Relaxed structures from a DFT study of interstitial P in Nb2O5 (C2/c)

They can include metastable forms and reference structures, such as a clean host or a free molecule. Learned potentials proposed many of the starting structures, and made any amorphous part.

A periodic cell (Nb48O120P, charge +3), relaxed in r2SCAN:
169
Lattice="-12.7944 0 -0.0595 -3.5454 7.3394 -10.813 -3.5454 -7.3394 -10.813" pbc="T T T"
O -17.834 -0.444 -20.812
O -7.421 0.626 -20.164
O -10.24 -0.36 -19.65
O -12.78 0.285 -19.177
O -15.694 -0.288 -18.789
O -11.719 -2.088 -18.265
O -18.191 0.422 -18.23
Nb -9.941 -1.204 -17.587
O -8.127 -0.485 -17.602
Nb -16.338 1.273 -17.593
Nb -12.764 1.253 -17.631
O -14.547 1.974 -17.604
Nb -6.337 -1.067 -17.377
O -17.334 -2.093 -16.953
O -17.374 2.817 -16.968
O -10.948 0.353 -16.945
O -7.079 -2.758 -16.472
O -13.468 -0.313 -16.491
O -7.097 2.176 -16.417
O -9.921 -2.191 -16.061
O -16.344 0.266 -16.07
O -9.953 2.732 -16.037
O -12.434 -2.835 -15.568
O -12.456 2.048 -15.582
O -6.069 -0.37 -15.516
Nb -13.446 -1.286 -14.953
Nb -13.473 3.57 -14.957
O -8.863 -4.45 -14.877
Nb -10.649 -3.735 -14.883
Nb -7.083 -3.707 -14.907
O -15.234 -2.031 -14.908
Nb -16.993 -1.29 -14.894
O -8.861 0.441 -14.898
Nb -10.636 1.163 -14.909
O -15.266 2.855 -14.93
Nb -17.029 3.603 -14.93
Nb -7.101 1.248 -14.85
O -11.667 -0.377 -14.258
O -5.277 -2.812 -14.229
O -5.291 2.072 -14.217
O -11.736 4.529 -14.226
O -14.193 -4.589 -13.787
O -7.793 -2.165 -13.753
O -14.207 0.261 -13.819
O -14.279 5.133 -13.807
O -7.852 2.733 -13.725
O -17.058 -5.186 -13.376
O -10.641 -2.742 -13.357
O -17.033 -0.291 -13.374
O -10.677 2.157 -13.361
O -17.07 4.583 -13.4
O -13.157 -2.069 -12.881
O -13.208 2.791 -12.878
O -6.836 5.241 -12.86
O -6.785 -4.525 -12.842
O -6.77 0.358 -12.846
Nb -14.183 -3.593 -12.257
Nb -14.211 1.207 -12.274
Nb -14.138 6.131 -12.335
Nb -5.035 6.16 -12.26
Nb -11.382 -6.056 -12.189
Nb -7.779 -6.057 -12.18
Nb -4.968 -3.619 -12.178
O -15.978 -2.894 -12.239
Nb -11.346 -1.17 -12.22
Nb -7.783 -1.193 -12.21
O -9.571 -0.449 -12.213
Nb -4.971 1.259 -12.165
O -15.972 1.984 -12.229
Nb -11.406 3.655 -12.21
Nb -7.85 3.692 -12.156
O -9.635 4.421 -12.174
O -9.606 -5.387 -12.125
O -12.397 -4.516 -11.559
O -12.376 0.359 -11.555
O -5.992 -2.08 -11.523
O -6.03 2.783 -11.533
O -12.51 5.221 -11.515
O -14.913 -5.149 -11.102
O -14.909 -0.307 -11.086
O -8.521 -2.723 -11.041
O -8.547 2.141 -11.037
O -8.52 7.041 -11.04
O -11.607 -7.097 -10.669
O -11.352 -2.149 -10.664
O -11.396 2.703 -10.657
O -15.006 4.722 -10.747
O -5.064 5.119 -10.727
O -4.97 -4.59 -10.633
O -4.963 0.286 -10.625
O -13.888 -2.805 -10.168
O -7.477 -0.368 -10.154
O -13.893 1.997 -10.212
O -7.494 -5.243 -10.145
O -7.519 4.502 -10.141
P -15.677 5.961 -9.883
Nb -5.703 -6.106 -9.463
O -10.294 -4.439 -9.492
Nb -12.04 -3.654 -9.514
Nb -8.508 -3.683 -9.495
O -3.888 -1.971 -9.454
Nb -14.892 -1.26 -9.529
Nb -5.674 -1.266 -9.474
O -10.255 0.404 -9.458
Nb -12.007 1.118 -9.493
Nb -8.468 1.165 -9.492
O -3.875 2.917 -9.461
Nb -5.706 3.619 -9.497
O -10.305 5.362 -9.461
Nb -12.06 6.021 -9.478
Nb -8.477 6.099 -9.493
Nb -14.927 -5.812 -9.422
Nb -14.828 3.307 -9.298
O -13.093 -0.372 -8.856
O -13.084 -5.231 -8.834
O -6.716 -2.8 -8.817
O -6.706 2.074 -8.825
O -13.103 4.47 -8.822
O -9.227 2.727 -8.357
O -2.755 5.286 -8.352
O -2.889 -4.409 -8.294
O -9.247 -2.158 -8.339
O -2.81 0.328 -8.313
O -12.08 -2.716 -7.954
O -12.112 2.156 -7.986
O -5.661 4.624 -7.98
O -5.701 -5.146 -7.911
O -5.675 -0.283 -7.932
O -8.213 -4.526 -7.441
O -14.613 -2.032 -7.442
O -8.196 0.357 -7.441
O -14.634 2.818 -7.416
Nb -6.428 -3.624 -6.761
Nb -12.786 -1.18 -6.783
Nb -9.232 -1.183 -6.798
O -11.012 -0.439 -6.785
Nb -6.395 1.231 -6.761
O -4.616 1.984 -6.753
Nb -12.729 3.726 -6.776
Nb -9.178 3.689 -6.818
O -10.972 4.444 -6.779
Nb -2.861 -3.508 -6.655
O -4.643 -2.851 -6.716
Nb -2.881 1.154 -6.687
O -7.449 -2.082 -6.11
O -13.828 0.359 -6.141
O -7.422 2.789 -6.125
O -9.958 2.158 -5.677
O -9.954 -2.744 -5.648
O -3.601 -0.334 -5.613
O -12.795 -2.173 -5.255
O -12.775 2.706 -5.261
O -6.397 0.271 -5.211
O -2.542 -2.803 -4.692
O -8.933 -0.357 -4.744
O -2.525 2.068 -4.712
Nb -7.17 -1.255 -4.061
O -11.73 0.441 -4.085
Nb -13.511 1.184 -4.105
Nb -9.964 1.208 -4.132
O -5.378 -2.009 -4.048
Nb -3.62 -1.283 -4.016
O -1.767 -0.374 -3.414
O -8.139 2.056 -3.397
O -4.277 0.288 -2.91
O -7.162 -0.3 -2.507
O -9.691 0.353 -2.084
O -12.45 -0.577 -1.378
O -2.456 0.373 -0.709

A periodic cell (Nb48O120P, charge +5), relaxed in r2SCAN:
169
Lattice="-12.7944 0 -0.0595 -3.5454 7.3394 -10.813 -3.5454 -7.3394 -10.813" pbc="T T T"
O -17.44 -0.393 -20.96
O -7.43 0.482 -20.321
O -10.261 -0.357 -19.636
O -12.792 0.276 -19.136
O -15.638 -0.314 -18.741
O -18.145 0.386 -18.316
O -11.752 -2.078 -18.248
O -14.556 1.996 -17.653
Nb -9.957 -1.207 -17.551
Nb -6.388 -1.173 -17.588
O -8.178 -0.462 -17.596
Nb -16.332 1.231 -17.585
Nb -12.811 1.189 -17.569
O -17.386 -2.067 -16.96
O -17.361 2.8 -16.961
O -10.966 0.367 -16.937
O -7.104 2.17 -16.459
O -7.106 -2.723 -16.426
O -13.508 -0.296 -16.426
O -9.96 -2.156 -15.98
O -16.316 0.279 -16.04
O -9.904 2.749 -16.039
O -12.453 2.08 -15.566
O -12.458 -2.821 -15.515
O -6.067 -0.347 -15.54
O -8.898 -4.45 -14.884
Nb -10.666 -3.784 -14.945
Nb -7.089 -3.694 -14.893
O -15.3 -2.015 -14.906
Nb -17.103 -1.258 -14.907
Nb -13.543 -1.318 -14.892
O -8.879 0.46 -14.902
Nb -10.636 1.227 -14.929
Nb -7.101 1.209 -14.914
O -15.264 2.901 -14.916
Nb -17.04 3.643 -14.927
Nb -13.48 3.633 -14.925
O -5.31 -2.813 -14.202
O -11.598 -0.448 -14.242
O -5.293 2.083 -14.211
O -11.677 4.539 -14.243
O -14.149 -4.626 -13.728
O -7.825 -2.172 -13.728
O -14.131 0.255 -13.709
O -7.811 2.728 -13.736
O -14.21 5.164 -13.749
O -17.074 -0.285 -13.369
O -10.679 2.136 -13.353
O -17.061 4.617 -13.38
O -17.055 -5.178 -13.349
O -10.502 -2.993 -13.075
O -13.123 -2.096 -12.882
O -6.812 0.344 -12.854
O -13.18 2.803 -12.856
O -6.792 -4.54 -12.823
O -6.796 5.264 -12.835
Nb -11.462 -6.369 -12.273
Nb -11.414 -0.984 -12.338
Nb -7.787 -6.095 -12.169
Nb -4.997 -3.666 -12.162
Nb -14.222 -3.602 -12.225
O -15.972 -2.913 -12.239
Nb -7.776 -1.174 -12.204
O -9.598 -0.476 -12.185
Nb -14.232 1.301 -12.207
Nb -4.992 1.319 -12.225
O -16.003 2.018 -12.247
Nb -11.383 3.706 -12.176
Nb -7.822 3.707 -12.195
O -9.602 4.431 -12.196
Nb -14.276 6.051 -12.164
Nb -4.997 6.142 -12.169
O -9.681 -5.126 -12.13
O -11.929 -4.45 -11.641
P -10.323 -3.674 -11.557
O -6.097 -2.143 -11.493
O -12.376 0.364 -11.489
O -6.005 2.815 -11.527
O -12.399 5.249 -11.539
O -8.832 -2.989 -11.204
O -14.9 -0.272 -11.052
O -14.652 -5.149 -11.037
O -8.515 2.155 -11.031
O -14.942 4.566 -11.046
O -8.599 7.121 -11.014
O -11.171 -2.354 -10.895
O -4.993 0.3 -10.665
O -11.385 -7.088 -10.624
O -4.963 -4.618 -10.622
O -11.375 2.733 -10.632
O -4.986 5.184 -10.622
O -13.766 -2.773 -10.194
O -7.543 -0.434 -10.155
O -13.899 2.066 -10.161
O -7.486 -5.224 -10.12
O -7.502 4.545 -10.148
O -10.293 -4.279 -9.889
Nb -14.894 -6.19 -9.511
Nb -5.693 -6.181 -9.458
O -3.875 -1.985 -9.492
Nb -14.904 -1.196 -9.485
Nb -5.623 -1.17 -9.534
O -10.308 0.457 -9.484
Nb -8.521 1.165 -9.501
O -3.925 2.893 -9.455
Nb -14.941 3.586 -9.469
Nb -5.716 3.639 -9.459
O -10.298 5.339 -9.479
Nb -12.1 6.027 -9.455
Nb -8.529 6.075 -9.497
Nb -12.193 -3.675 -9.406
Nb -12.073 1.227 -9.438
Nb -8.344 -3.69 -9.302
O -6.69 -2.792 -8.86
O -13.049 -5.26 -8.821
O -13.081 -0.36 -8.828
O -6.721 2.075 -8.825
O -13.118 4.499 -8.829
O -9.254 -2.14 -8.37
O -2.79 -4.595 -8.338
O -2.828 0.284 -8.294
O -9.229 2.723 -8.325
O -2.841 5.177 -8.304
O -5.666 -0.281 -7.952
O -5.712 -5.158 -7.932
O -11.992 -2.713 -7.915
O -12.07 2.173 -7.894
O -5.706 4.6 -7.911
O -8.274 -4.522 -7.506
O -14.547 -2.095 -7.487
O -14.612 2.809 -7.46
O -8.199 0.352 -7.447
Nb -6.314 -3.616 -6.767
Nb -2.777 -3.643 -6.784
O -4.579 -2.88 -6.771
Nb -9.242 -1.171 -6.798
Nb -12.802 -1.133 -6.769
O -11.002 -0.429 -6.781
Nb -6.411 1.251 -6.789
O -4.628 1.995 -6.768
Nb -12.806 3.731 -6.761
Nb -9.245 3.718 -6.806
O -11.017 4.455 -6.78
Nb -2.855 1.28 -6.734
O -7.406 -2.101 -6.137
O -13.827 0.378 -6.132
O -7.416 2.812 -6.073
O -9.961 2.168 -5.654
O -9.929 -2.729 -5.649
O -3.549 -0.275 -5.598
O -12.79 -2.156 -5.256
O -6.394 0.258 -5.265
O -12.813 2.749 -5.225
O -2.515 -2.805 -4.728
O -8.911 -0.363 -4.745
O -2.534 2.088 -4.718
O -5.323 -2.007 -4.094
Nb -7.089 -1.319 -4.14
Nb -3.517 -1.272 -4.071
O -11.745 0.457 -4.107
Nb -13.518 1.194 -4.091
Nb -9.96 1.177 -4.138
O -8.117 2.048 -3.477
O -1.765 -0.35 -3.389
O -4.289 0.302 -2.89
O -6.957 -0.289 -2.556
O -9.656 0.343 -2.03
O -12.458 -0.452 -1.398
O -2.501 0.386 -0.704

A periodic cell (Nb48O120P, atomic moments summing to 0.7 μB), relaxed in r2SCAN:
169
Lattice="-12.7944 0 -0.0595 -3.5454 7.3394 -10.813 -3.5454 -7.3394 -10.813" pbc="T T T"
O -17.45 -0.389 -20.974
O -7.459 0.456 -20.276
O -10.23 -0.375 -19.632
O -12.668 0.236 -19.032
O -15.684 -0.337 -18.797
O -18.161 0.352 -18.295
O -11.726 -2.1 -18.249
O -14.544 1.95 -17.684
Nb -9.93 -1.163 -17.597
Nb -6.363 -1.194 -17.595
O -8.146 -0.455 -17.587
Nb -16.351 1.256 -17.642
Nb -12.727 1.306 -17.546
O -17.364 -2.103 -16.971
O -17.359 2.798 -16.978
O -10.927 0.375 -16.903
O -7.09 -2.731 -16.428
O -13.484 -0.251 -16.428
O -7.089 2.16 -16.43
O -16.337 0.271 -16.106
O -9.922 -2.14 -16.05
O -9.905 2.736 -16.012
O -12.462 -2.791 -15.577
O -6.058 -0.368 -15.545
O -12.438 2.097 -15.546
O -8.873 -4.423 -14.918
Nb -10.64 -3.664 -14.915
Nb -7.081 -3.713 -14.895
O -15.272 -1.993 -14.927
Nb -17.057 -1.262 -14.927
Nb -13.491 -1.258 -14.915
O -8.852 0.444 -14.872
Nb -10.627 1.178 -14.875
Nb -7.068 1.183 -14.897
O -15.251 2.903 -14.936
Nb -17.039 3.637 -14.931
Nb -13.475 3.651 -14.907
O -5.284 -2.807 -14.225
O -11.677 -0.353 -14.243
O -5.274 2.086 -14.225
O -11.674 4.541 -14.223
O -14.253 -4.591 -13.803
O -14.207 0.292 -13.762
O -7.794 -2.152 -13.742
O -7.805 2.724 -13.731
O -14.2 5.174 -13.746
O -17.057 -5.184 -13.386
O -10.651 -2.704 -13.364
O -17.041 -0.262 -13.402
O -17.039 4.603 -13.386
O -10.634 2.159 -13.334
O -6.776 -4.523 -12.85
O -13.194 -2.058 -12.885
O -13.162 2.806 -12.87
O -6.756 0.38 -12.846
O -6.77 5.237 -12.827
O -9.519 -5.325 -12.361
Nb -11.387 -5.947 -12.314
Nb -14.253 -3.592 -12.277
Nb -7.785 -6.077 -12.197
Nb -4.997 -3.624 -12.169
O -16.031 -2.856 -12.24
Nb -11.367 -1.154 -12.215
Nb -7.787 -1.159 -12.214
O -9.579 -0.436 -12.2
Nb -14.191 1.271 -12.227
Nb -4.96 1.296 -12.19
O -15.973 2.019 -12.236
Nb -11.363 3.698 -12.193
Nb -7.805 3.702 -12.195
O -9.586 4.447 -12.177
Nb -4.975 6.145 -12.154
Nb -14.191 6.17 -12.21
O -12.49 -4.447 -11.644
O -12.39 0.381 -11.554
O -5.985 -2.06 -11.521
O -5.997 2.812 -11.521
O -12.432 5.204 -11.53
O -14.937 -5.161 -11.087
O -8.472 -2.694 -11.064
O -14.917 -0.269 -11.069
O -8.515 2.171 -11.018
O -14.936 4.597 -11.045
O -8.554 7.096 -10.976
O -11.452 -7.249 -10.753
O -11.387 -2.15 -10.689
O -4.974 -4.607 -10.632
O -4.935 0.312 -10.644
O -11.36 2.732 -10.644
O -4.96 5.157 -10.623
O -13.918 -2.803 -10.199
O -13.889 2.07 -10.172
O -7.487 -5.241 -10.147
O -7.472 -0.339 -10.146
O -7.487 4.528 -10.142
P -10.728 -5.982 -9.937
Nb -14.92 -6.147 -9.552
Nb -12.127 -3.702 -9.589
Nb -5.688 -6.147 -9.461
Nb -8.344 -3.594 -9.482
O -3.894 -1.98 -9.474
Nb -14.908 -1.251 -9.53
Nb -5.646 -1.189 -9.484
O -10.294 0.458 -9.498
Nb -12.08 1.182 -9.497
Nb -8.509 1.184 -9.483
O -3.928 2.85 -9.47
Nb -14.954 3.585 -9.534
Nb -5.693 3.627 -9.461
O -10.3 5.362 -9.458
Nb -12.146 5.934 -9.469
Nb -8.496 6.053 -9.467
O -10.169 -4.097 -9.367
O -13.105 -0.364 -8.865
O -13.185 -5.26 -8.848
O -6.623 -2.762 -8.793
O -6.714 2.097 -8.81
O -13.13 4.433 -8.834
O -2.87 -4.617 -8.314
O -9.109 -2.039 -8.331
O -2.838 0.285 -8.314
O -9.236 2.739 -8.335
O -2.83 5.144 -8.308
O -12.141 -2.759 -7.997
O -5.683 -5.163 -7.923
O -5.659 -0.237 -7.933
O -12.076 2.141 -7.947
O -5.665 4.61 -7.927
O -14.617 -2.079 -7.49
O -14.606 2.786 -7.463
O -8.167 -4.496 -7.415
O -8.191 0.414 -7.42
Nb -2.816 -3.632 -6.782
Nb -12.779 -1.214 -6.835
Nb -9.197 -1.144 -6.767
O -11.009 -0.469 -6.811
Nb -2.82 1.237 -6.758
O -4.598 1.994 -6.757
Nb -12.807 3.674 -6.776
Nb -9.233 3.712 -6.794
O -11.028 4.425 -6.802
Nb -6.376 -3.616 -6.729
O -4.593 -2.891 -6.744
Nb -6.389 1.288 -6.75
O -13.817 0.334 -6.157
O -7.401 -2.07 -6.099
O -7.42 2.831 -6.117
O -9.924 -2.723 -5.641
O -3.552 -0.296 -5.599
O -9.945 2.161 -5.646
O -12.78 -2.178 -5.282
O -6.386 0.294 -5.221
O -12.786 2.704 -5.243
O -2.505 -2.822 -4.721
O -8.909 -0.343 -4.725
O -2.517 2.072 -4.714
O -5.328 -2.003 -4.054
Nb -3.54 -1.287 -4.067
O -11.733 0.432 -4.11
Nb -13.525 1.155 -4.098
Nb -9.97 1.181 -4.104
Nb -7.103 -1.249 -4.049
O -1.732 -0.39 -3.392
O -8.157 2.141 -3.441
O -4.234 0.242 -2.902
O -7.106 -0.255 -2.528
O -9.659 0.383 -2.061
O -12.438 -0.466 -1.4
O -2.443 0.346 -0.692

A periodic cell (Nb48O120P, charge +2, atomic moments summing to 0.9 μB), relaxed in r2SCAN:
169
Lattice="-12.7944 0 -0.0595 -3.5454 7.3394 -10.813 -3.5454 -7.3394 -10.813" pbc="T T T"
O -17.358 -0.279 -20.921
O -7.35 0.265 -20.345
O -10.218 -0.35 -19.65
O -12.734 0.292 -19.138
O -15.588 -0.271 -18.743
O -11.743 -2.104 -18.278
O -18.091 0.379 -18.275
Nb -9.955 -1.193 -17.574
O -8.178 -0.467 -17.61
Nb -16.296 1.257 -17.554
Nb -12.746 1.275 -17.582
O -14.528 2.004 -17.586
Nb -6.37 -1.076 -17.463
O -17.327 -2.063 -16.976
O -17.365 2.8 -16.963
O -10.977 0.364 -16.933
O -7.071 -2.732 -16.481
O -13.486 -0.291 -16.461
O -7.098 2.166 -16.415
O -9.921 -2.206 -16.06
O -9.919 2.738 -16.061
O -16.306 0.28 -16.026
O -12.441 -2.822 -15.568
O -6.053 -0.366 -15.529
O -12.473 2.129 -15.539
O -8.856 -4.448 -14.891
Nb -10.648 -3.737 -14.882
Nb -7.085 -3.698 -14.924
O -15.254 -2.018 -14.907
Nb -17.03 -1.284 -14.899
Nb -13.467 -1.285 -14.937
O -8.907 0.465 -14.917
Nb -10.713 1.246 -14.887
Nb -7.148 1.176 -14.877
O -15.296 2.895 -14.895
Nb -17.076 3.6 -14.918
Nb -13.545 3.716 -14.82
O -5.286 -2.824 -14.225
O -11.674 -0.365 -14.238
O -5.286 2.064 -14.211
O -11.701 4.537 -14.185
O -7.791 -2.157 -13.754
O -14.197 0.265 -13.79
O -14.213 -4.621 -13.737
O -7.805 2.709 -13.71
O -14.252 5.146 -13.605
O -17.069 -5.174 -13.436
O -10.636 -2.727 -13.361
O -17.054 -0.3 -13.371
O -17.108 4.571 -13.358
O -10.646 2.179 -13.335
O -13.16 -2.086 -12.875
O -6.835 5.261 -12.907
O -6.791 -4.545 -12.845
O -6.774 0.363 -12.844
O -13.162 2.783 -12.836
Nb -11.321 -1.139 -12.263
Nb -11.446 -6.112 -12.173
Nb -7.866 -6.064 -12.247
O -9.632 -5.363 -12.222
Nb -4.973 -3.657 -12.187
Nb -14.181 -3.596 -12.224
O -15.993 -2.925 -12.235
Nb -7.76 -1.199 -12.205
O -9.549 -0.443 -12.196
Nb -14.184 1.218 -12.247
Nb -4.968 1.284 -12.182
O -15.97 1.959 -12.222
Nb -7.816 3.709 -12.182
O -9.591 4.422 -12.159
Nb -11.406 3.735 -12.147
Nb -14.339 6.158 -12.006
O -12.367 0.351 -11.564
O -12.395 -4.52 -11.525
O -5.988 -2.113 -11.521
O -5.944 2.877 -11.521
O -12.386 5.278 -11.482
O -14.911 -5.173 -11.065
O -14.907 -0.335 -11.102
O -8.513 -2.734 -11.037
O -8.47 2.18 -10.993
O -14.76 4.395 -11.048
O -8.52 7.088 -11.028
O -4.886 -4.684 -10.662
O -11.323 -2.122 -10.674
O -11.331 -7.049 -10.612
O -4.982 0.293 -10.642
O -11.389 2.709 -10.632
O -4.689 5.449 -10.567
O -13.881 -2.819 -10.167
O -13.89 1.931 -10.162
O -7.382 4.604 -10.193
O -7.468 -5.258 -10.145
O -7.476 -0.373 -10.141
P -3.377 6.129 -10.01
Nb -11.984 -3.587 -9.551
Nb -5.773 -6.101 -9.513
O -10.265 -4.442 -9.491
Nb -8.502 -3.662 -9.473
O -3.89 -1.993 -9.467
Nb -14.898 -1.262 -9.534
Nb -5.663 -1.251 -9.475
O -10.264 0.407 -9.5
Nb -12.045 1.134 -9.487
Nb -8.503 1.149 -9.482
O -3.893 2.948 -9.501
Nb -14.837 3.426 -9.474
Nb -5.729 3.592 -9.476
O -10.265 5.343 -9.479
Nb -12.047 6.086 -9.471
Nb -8.501 6.113 -9.489
Nb -14.711 -5.924 -9.43
O -13.093 -0.397 -8.859
O -13.031 -5.199 -8.831
O -6.692 -2.808 -8.833
O -6.676 2.086 -8.805
O -13.143 4.545 -8.818
O -2.968 5.397 -8.674
O -2.922 -4.637 -8.293
O -9.237 -2.167 -8.321
O -2.809 0.313 -8.336
O -9.215 2.699 -8.327
O -5.664 -5.18 -7.97
O -12.051 -2.715 -7.953
O -12.111 2.162 -7.983
O -5.681 4.628 -7.98
O -5.673 -0.287 -7.927
O -14.602 -2.104 -7.475
O -14.647 2.875 -7.47
O -8.171 -4.524 -7.449
O -8.194 0.355 -7.437
Nb -6.423 -3.606 -6.766
O -4.611 -2.897 -6.782
Nb -12.81 -1.196 -6.792
Nb -9.25 -1.175 -6.774
O -11.024 -0.447 -6.815
Nb -2.85 1.259 -6.769
O -4.623 1.998 -6.788
Nb -9.191 3.685 -6.794
Nb -12.766 3.781 -6.842
O -10.985 4.441 -6.808
Nb -2.846 -3.61 -6.725
Nb -6.396 1.23 -6.742
O -13.835 0.373 -6.191
O -7.438 -2.086 -6.121
O -7.416 2.789 -6.12
O -3.607 -0.296 -5.682
O -9.97 -2.676 -5.575
O -9.943 2.164 -5.603
O -12.781 2.755 -5.293
O -12.821 -2.158 -5.247
O -6.383 0.277 -5.199
O -2.529 2.085 -4.765
O -2.558 -2.808 -4.737
O -8.918 -0.36 -4.741
O -11.734 0.446 -4.169
Nb -13.467 1.266 -4.21
O -5.398 -2.044 -4.119
Nb -3.665 -1.284 -4.148
Nb -9.953 1.184 -4.062
Nb -7.179 -1.258 -4.045
O -1.807 -0.339 -3.532
O -8.142 2.069 -3.414
O -4.302 0.262 -2.959
O -7.115 -0.305 -2.504
O -9.679 0.336 -1.985
Nb -1.539 -1.037 -1.715
O -12.572 -0.386 -1.676
O -2.475 0.356 -0.759

A periodic cell (Nb48O120P, charge +4, atomic moments summing to 0.9 μB), relaxed in r2SCAN:
169
Lattice="-12.7944 0 -0.0595 -3.5454 7.3394 -10.813 -3.5454 -7.3394 -10.813" pbc="T T T"
O -17.859 -0.455 -20.857
O -7.334 0.229 -20.317
O -10.239 -0.352 -19.652
O -12.768 0.289 -19.181
O -15.669 -0.27 -18.791
O -11.725 -2.078 -18.27
O -18.157 0.401 -18.233
Nb -9.945 -1.205 -17.58
O -8.136 -0.449 -17.595
Nb -16.32 1.272 -17.578
Nb -12.763 1.255 -17.626
O -14.534 1.991 -17.613
Nb -6.362 -1.102 -17.507
O -17.369 -2.078 -17.01
O -17.372 2.809 -16.989
O -10.951 0.36 -16.941
O -7.076 -2.733 -16.488
O -13.468 -0.304 -16.496
O -7.096 2.173 -16.418
O -16.32 0.279 -16.062
O -9.935 2.721 -16.066
O -9.929 -2.17 -16.045
O -12.443 -2.825 -15.57
O -6.069 -0.364 -15.581
O -12.455 2.073 -15.59
Nb -13.478 -1.285 -14.958
Nb -13.477 3.591 -14.957
O -8.861 -4.427 -14.878
Nb -10.652 -3.728 -14.884
Nb -7.076 -3.692 -14.923
O -15.265 -2.011 -14.938
Nb -17.039 -1.273 -14.912
O -8.863 0.44 -14.906
Nb -10.631 1.162 -14.934
Nb -7.088 1.212 -14.874
O -15.28 2.89 -14.946
Nb -17.042 3.631 -14.931
O -11.668 -0.365 -14.264
O -5.28 -2.819 -14.226
O -5.288 2.1 -14.223
O -11.734 4.546 -14.232
O -14.194 -4.586 -13.79
O -7.78 -2.15 -13.753
O -14.208 0.276 -13.83
O -14.29 5.157 -13.792
O -7.831 2.716 -13.731
O -17.057 -5.189 -13.388
O -10.649 -2.733 -13.356
O -17.052 -0.274 -13.397
O -10.656 2.161 -13.373
O -17.034 4.623 -13.382
O -13.166 -2.055 -12.893
O -13.199 2.807 -12.896
O -6.837 5.241 -12.881
O -6.78 -4.531 -12.842
O -6.763 0.372 -12.841
Nb -14.179 -3.584 -12.265
Nb -11.338 -1.141 -12.253
Nb -14.206 1.226 -12.287
O -15.973 1.995 -12.251
Nb -14.067 6.113 -12.299
Nb -5.067 6.186 -12.329
Nb -7.793 -6.06 -12.211
Nb -11.381 -6.049 -12.202
Nb -4.959 -3.642 -12.17
O -15.985 -2.902 -12.243
Nb -7.767 -1.19 -12.205
O -9.562 -0.446 -12.211
Nb -4.969 1.292 -12.168
Nb -11.364 3.638 -12.242
Nb -7.828 3.7 -12.19
O -9.614 4.437 -12.177
O -9.609 -5.37 -12.128
O -12.39 -4.504 -11.569
O -12.38 0.379 -11.567
O -5.983 -2.102 -11.518
O -5.938 2.895 -11.528
O -12.497 5.215 -11.519
O -14.893 -5.152 -11.094
O -14.908 -0.285 -11.1
O -8.499 -2.736 -11.041
O -8.468 2.186 -11.003
O -8.541 7.07 -11.034
O -15.082 4.785 -10.804
O -11.625 -7.09 -10.676
O -11.34 -2.122 -10.676
O -11.379 2.719 -10.672
O -4.884 -4.679 -10.646
O -4.971 0.301 -10.638
O -4.63 5.42 -10.413
O -13.886 -2.802 -10.185
O -13.902 2.074 -10.238
O -7.382 4.609 -10.187
O -7.438 -5.273 -10.13
O -7.474 -0.361 -10.147
P -15.94 6.099 -10.132
Nb -12.007 -3.609 -9.558
Nb -14.901 -1.253 -9.552
Nb -5.695 -6.143 -9.493
O -10.277 -4.438 -9.503
Nb -8.486 -3.695 -9.495
O -3.889 -1.977 -9.473
Nb -5.67 -1.253 -9.476
O -10.265 0.448 -9.482
Nb -12.034 1.144 -9.517
Nb -8.473 1.171 -9.478
O -3.887 2.919 -9.478
Nb -5.697 3.651 -9.479
O -10.31 5.36 -9.472
Nb -12.068 6.042 -9.479
Nb -8.494 6.111 -9.501
Nb -14.814 -5.874 -9.446
Nb -14.861 3.41 -9.367
O -13.073 -5.24 -8.876
O -13.098 -0.361 -8.877
O -6.689 -2.814 -8.827
O -6.668 2.121 -8.818
O -13.15 4.531 -8.83
O -2.96 5.426 -8.558
O -9.208 2.742 -8.354
O -2.977 -4.605 -8.3
O -9.217 -2.17 -8.339
O -2.806 0.318 -8.323
O -5.654 -5.196 -7.959
O -12.075 -2.721 -7.975
O -12.147 2.185 -8.012
O -5.672 -0.274 -7.935
O -5.666 4.618 -7.931
O -8.175 -4.542 -7.457
O -14.61 -2.09 -7.492
O -8.188 0.372 -7.454
O -14.683 2.886 -7.468
Nb -6.426 -3.618 -6.779
O -4.619 -2.892 -6.769
Nb -12.797 -1.175 -6.813
Nb -9.229 -1.179 -6.805
O -11.014 -0.45 -6.809
Nb -6.391 1.247 -6.758
O -4.614 1.998 -6.762
Nb -12.749 3.738 -6.805
Nb -9.187 3.704 -6.812
O -10.988 4.449 -6.8
Nb -2.85 -3.571 -6.719
Nb -2.87 1.195 -6.724
O -13.828 0.368 -6.174
O -7.427 -2.085 -6.123
O -7.423 2.803 -6.121
O -9.945 -2.724 -5.651
O -9.966 2.164 -5.675
O -3.599 -0.31 -5.642
O -12.816 -2.163 -5.28
O -12.793 2.714 -5.288
O -6.395 0.286 -5.212
O -8.925 -0.351 -4.761
O -2.543 -2.812 -4.74
O -2.53 2.084 -4.735
O -5.371 -1.998 -4.082
Nb -3.598 -1.28 -4.069
Nb -7.153 -1.246 -4.066
O -11.734 0.432 -4.061
Nb -13.499 1.197 -4.129
Nb -9.96 1.205 -4.134
O -1.783 -0.355 -3.467
O -8.14 2.058 -3.399
O -4.283 0.283 -2.926
O -7.152 -0.292 -2.507
O -9.691 0.363 -2.084
O -12.401 -0.611 -0.963
O -2.476 0.354 -0.735
